Relaxed structures: BN

A uniaxial stress strained BN along [111]. Positive strain is tensile. The atoms and the rest of the lattice relaxed, so that the only stress is the imposed one.

BN (F-43m), -3% uniaxial strain along [111], relaxed in PBEsol (GPAW):
{"group": "R3m", "cell": {"a": 2.555, "c": 6.056}, "sites": [["B", "3a", 0, 0, 0.9994], ["N", "3a", 0, 0, 0.2506]]}

BN (F-43m), -1.5% uniaxial strain along [111], relaxed in PBEsol (GPAW):
{"group": "R3m", "cell": {"a": 2.552, "c": 6.15}, "sites": [["B", "3a", 0, 0, 0.9998], ["N", "3a", 0, 0, 0.2502]]}

BN (F-43m), +1.5% uniaxial strain along [111], relaxed in PBEsol (GPAW):
{"group": "R3m", "cell": {"a": 2.546, "c": 6.337}, "sites": [["B", "3a", 0, 0, 0.9999], ["N", "3a", 0, 0, 0.7501]]}

BN (F-43m), +3% uniaxial strain along [111], relaxed in PBEsol (GPAW):
{"group": "R3m", "cell": {"a": 2.543, "c": 6.43}, "sites": [["B", "3a", 0, 0, 0], ["N", "3a", 0, 0, 0.25]]}

BN (F-43m), +3% uniaxial strain along [111], other dimensions held, relaxed in PBEsol (GPAW):
{"group": "R3m", "cell": {"a": 2.549, "c": 6.43}, "sites": [["B", "3a", 0, 0, 0], ["N", "3a", 0, 0, 0.25]]}
